Relaxed structures: Ca2MnI6

In Ca2MnI6 at 1 GPa, every Mn atom was replaced by Cr, Co or Ba. Each began in the structure of Ca2MnI6, and the atoms and the lattice relaxed at 1 GPa within its symmetry.

Ca2MnI6 (P-31m), at 1 GPa, spin-polarized, relaxed in r2SCAN+rVV10 (VASP):
{"group": "P-31m", "cell": {"a": 7.457, "c": 6.778}, "sites": [["Ca", "2c", "1/3", "2/3", 0], ["I", "6k", 0, 0.3153, 0.2564], ["Mn", "1a", 0, 0, 0]]}

Ca2CrI6 (P-31m), at 1 GPa, spin-polarized, relaxed in r2SCAN+rVV10 (VASP):
{"group": "P-31m", "cell": {"a": 7.431, "c": 6.743}, "sites": [["Ca", "2c", "1/3", "2/3", 0], ["Cr", "1a", 0, 0, 0], ["I", "6k", 0, 0.3131, 0.2567]]}

Ca2CrI6 (P-31m), at 1 GPa, spin-polarized, relaxed in rev-vdW-DF2 (VASP):
{"group": "P-31m", "cell": {"a": 7.388, "c": 6.709}, "sites": [["Ca", "2c", "1/3", "2/3", 0], ["Cr", "1a", 0, 0, 0], ["I", "6k", 0, 0.3125, 0.2583]]}

Ca2CoI6 (P-31m), at 1 GPa, spin-polarized, relaxed in r2SCAN+rVV10 (VASP):
{"group": "P-31m", "cell": {"a": 7.426, "c": 6.722}, "sites": [["Ca", "2c", "1/3", "2/3", 0], ["Co", "1a", 0, 0, 0], ["I", "6k", 0, 0.3075, 0.2517]]}

Ca2CoI6 (P-31m), at 1 GPa, spin-polarized, relaxed in rev-vdW-DF2 (VASP):
{"group": "P-31m", "cell": {"a": 7.385, "c": 6.673}, "sites": [["Ca", "2c", "1/3", "2/3", 0], ["Co", "1a", 0, 0, 0], ["I", "6k", 0, 0.3067, 0.2535]]}

Ca2BaI6 (P-31m), at 1 GPa, relaxed in r2SCAN+rVV10 (VASP):
{"group": "P-31m", "cell": {"a": 7.961, "c": 6.831}, "sites": [["Ba", "1a", 0, 0, 0], ["Ca", "2c", "1/3", "2/3", 0], ["I", "6k", 0, 0.3588, 0.2635]]}

Ca2BaI6 (P-31m), at 1 GPa, relaxed in rev-vdW-DF2 (VASP):
{"group": "P-31m", "cell": {"a": 7.923, "c": 6.808}, "sites": [["Ba", "1a", 0, 0, 0], ["Ca", "2c", "1/3", "2/3", 0], ["I", "6k", 0, 0.3588, 0.2653]]}
